Y2Sc2InN5 (R3m)

The starting structure is that of ScN (Fm-3m), with 1/5 of the Sc replaced by In and 2/5 of the Sc replaced by Y in one ordered arrangement.

We optimised the atoms and lattice with plane-wave PBE in VASP, keeping the symmetry. We then ran LAK (VASP) on the result. For comparison we relaxed it with the machine-learned potential PET-OMat-S.

Computing times, on virtual CPUs of a shared server
Method | k-points | One run
PBE (VASP) | 9×9×9 | 4.2 min on 2 CPUs
LAK (VASP) | 9×9×9 | 5.9 min on 8 CPUs
PET-OMat-S | n/a | under 1 s on 1 CPU
One run is the wall time to compute the 10-atom cell from scratch, at fixed geometry with those k-points, plus any analysis of its bands, orbitals and charges, which differs between methods.

Band gap (eV): PBE gives 0.62, LAK gives 1.21
Formation energy (eV/atom): PBE gives −1.353, PET-OMat-S gives −1.411
Volume per atom (Å³): PBE gives 13.10, PET-OMat-S gives 13.08
Bulk modulus (GPa): PET-OMat-S gives 167
Harmonic-mean electron mass (m_e): PBE gives 0.356, LAK gives 0.414
Harmonic-mean hole mass (m_e): PBE gives 0.43, LAK gives 0.46

In PBE the gap is indirect; the valence edge is mainly N p; the conduction edge is mainly Y d and Sc d.

At 0 K, PET-OMat-S finds no imaginary vibration in a supercell of 40 atoms.

{"space_group": "R3m (No. 160, hexagonal axes)", "abc_angstrom": [3.349, 3.349, 40.473], "angles": [90, 90, 120], "sites": [["N", "3a", 0, 0, 0.7029], ["N", "3a", 0, 0, 0.1037], ["N", "3a", 0, 0, 0.499], ["N", "3a", 0, 0, 0.8957], ["N", "3a", 0, 0, 0.3], ["Sc", "3a", 0, 0, 0.8001], ["Sc", "3a", 0, 0, 0.1968], ["Y", "3a", 0, 0, 0.0019], ["Y", "3a", 0, 0, 0.5972], ["In", "3a", 0, 0, 0.4027]]}

Y has 6 N at 2.38 to 2.42 Å; Sc has 6 N at 2.28 to 2.33 Å; In has 6 N at 2.35 to 2.38 Å.